Relaxed structures: NiTi

A uniaxial stress strained NiTi along [100]. Positive strain is tensile. The atoms and the rest of the lattice relaxed, so that the only stress is the imposed one.

NiTi (P21/m), relaxed in HISS (our DFT code):
{"group": "P2_1/m", "cell": {"a": 2.868, "b": 3.979, "c": 4.857, "beta": 106.61}, "sites": [["Ni", "2e", 0.4162, 0.25, 0.8283], ["Ti", "2e", 0.1383, 0.25, 0.2821]]}

NiTi (P21/m), relaxed in HSE06 (our DFT code):
{"group": "P2_1/m", "cell": {"a": 2.883, "b": 3.99, "c": 4.881, "beta": 106.91}, "sites": [["Ni", "2e", 0.4155, 0.25, 0.8291], ["Ti", "2e", 0.1401, 0.25, 0.2828]]}

NiTi (P21/m), relaxed in LDA (CP2K):
{"group": "P2_1/m", "cell": {"a": 2.861, "b": 3.905, "c": 4.806, "beta": 107.11}, "sites": [["Ni", "2e", 0.4154, 0.25, 0.8288], ["Ti", "2e", 0.1418, 0.25, 0.2859]]}

NiTi (P21/m), -2% uniaxial strain along [100], relaxed in PBEsol (our DFT code):
{"group": "P2_1/m", "cell": {"a": 2.827, "b": 4.006, "c": 4.849, "beta": 106.11}, "sites": [["Ni", "2e", 0.4189, 0.75, 0.8309], ["Ti", "2e", 0.1398, 0.75, 0.2876]]}

NiTi (P21/m), -2% uniaxial strain along [100], relaxed in r2SCAN (our DFT code):
{"group": "P2_1/m", "cell": {"a": 2.849, "b": 4.013, "c": 4.876, "beta": 105.77}, "sites": [["Ni", "2e", 0.4198, 0.75, 0.8301], ["Ti", "2e", 0.1368, 0.75, 0.2853]]}

NiTi (P21/m), -2% uniaxial strain along [100], relaxed in HISS (our DFT code):
{"group": "P2_1/m", "cell": {"a": 2.811, "b": 4.014, "c": 4.858, "beta": 106.43}, "sites": [["Ni", "2e", 0.4157, 0.75, 0.8291], ["Ti", "2e", 0.1401, 0.75, 0.2829]]}

NiTi (P21/m), -2% uniaxial strain along [100], relaxed in HSE06 (our DFT code):
{"group": "P2_1/m", "cell": {"a": 2.826, "b": 4.022, "c": 4.879, "beta": 106.38}, "sites": [["Ni", "2e", 0.4164, 0.75, 0.8298], ["Ti", "2e", 0.1402, 0.75, 0.2837]]}

NiTi (P21/m), -2% uniaxial strain along [100], relaxed in LDA (CP2K):
{"group": "P2_1/m", "cell": {"a": 2.805, "b": 3.946, "c": 4.805, "beta": 106.52}, "sites": [["Ni", "2e", 0.4165, 0.75, 0.8296], ["Ti", "2e", 0.1418, 0.75, 0.2873]]}

NiTi (P21/m), -1% uniaxial strain along [100], relaxed in PBEsol (our DFT code):
{"group": "P2_1/m", "cell": {"a": 2.855, "b": 3.987, "c": 4.858, "beta": 106.78}, "sites": [["Ni", "2e", 0.4164, 0.75, 0.8305], ["Ti", "2e", 0.142, 0.75, 0.2867]]}

NiTi (P21/m), -1% uniaxial strain along [100], relaxed in r2SCAN (our DFT code):
{"group": "P2_1/m", "cell": {"a": 2.877, "b": 3.993, "c": 4.892, "beta": 106.6}, "sites": [["Ni", "2e", 0.4167, 0.75, 0.8297], ["Ti", "2e", 0.1401, 0.75, 0.2848]]}

NiTi (P21/m), -1% uniaxial strain along [100], relaxed in HISS (our DFT code):
{"group": "P2_1/m", "cell": {"a": 2.839, "b": 4.0, "c": 4.864, "beta": 106.9}, "sites": [["Ni", "2e", 0.4144, 0.75, 0.8287], ["Ti", "2e", 0.1412, 0.75, 0.2824]]}

NiTi (P21/m), -1% uniaxial strain along [100], relaxed in HSE06 (our DFT code):
{"group": "P2_1/m", "cell": {"a": 2.854, "b": 4.009, "c": 4.881, "beta": 106.8}, "sites": [["Ni", "2e", 0.4153, 0.75, 0.8295], ["Ti", "2e", 0.1409, 0.75, 0.2832]]}

NiTi (P21/m), -1% uniaxial strain along [100], relaxed in LDA (CP2K):
{"group": "P2_1/m", "cell": {"a": 2.834, "b": 3.925, "c": 4.808, "beta": 106.96}, "sites": [["Ni", "2e", 0.4151, 0.75, 0.8292], ["Ti", "2e", 0.1426, 0.75, 0.2865]]}

NiTi (P21/m), +1% uniaxial strain along [100], relaxed in PBEsol (our DFT code):
{"group": "P2_1/m", "cell": {"a": 2.911, "b": 3.95, "c": 4.843, "beta": 106.73}, "sites": [["Ni", "2e", 0.4175, 0.25, 0.8297], ["Ti", "2e", 0.1392, 0.25, 0.2854]]}

NiTi (P21/m), +1% uniaxial strain along [100], relaxed in r2SCAN (our DFT code):
{"group": "P2_1/m", "cell": {"a": 2.933, "b": 3.955, "c": 4.885, "beta": 106.68}, "sites": [["Ni", "2e", 0.4171, 0.25, 0.829], ["Ti", "2e", 0.1383, 0.25, 0.2839]]}

NiTi (P21/m), +1% uniaxial strain along [100], relaxed in HISS (our DFT code):
{"group": "P2_1/m", "cell": {"a": 2.894, "b": 3.951, "c": 4.847, "beta": 105.93}, "sites": [["Ni", "2e", 0.4186, 0.25, 0.8277], ["Ti", "2e", 0.134, 0.25, 0.2816]]}

NiTi (P21/m), +1% uniaxial strain along [100], relaxed in HSE06 (our DFT code):
{"group": "P2_1/m", "cell": {"a": 2.909, "b": 3.962, "c": 4.868, "beta": 106.17}, "sites": [["Ni", "2e", 0.4182, 0.25, 0.8285], ["Ti", "2e", 0.1354, 0.25, 0.2824]]}

NiTi (P21/m), +1% uniaxial strain along [100], relaxed in LDA (CP2K):
{"group": "P2_1/m", "cell": {"a": 2.89, "b": 3.884, "c": 4.795, "beta": 106.91}, "sites": [["Ni", "2e", 0.4163, 0.25, 0.8284], ["Ti", "2e", 0.14, 0.25, 0.2854]]}

NiTi (P21/m), +2% uniaxial strain along [100], other dimensions held, relaxed in PBEsol (our DFT code):
{"group": "P2_1/m", "cell": {"a": 2.941, "b": 3.969, "c": 4.869, "beta": 107.5}, "sites": [["Ni", "2e", 0.4152, 0.25, 0.83], ["Ti", "2e", 0.142, 0.25, 0.2845]]}
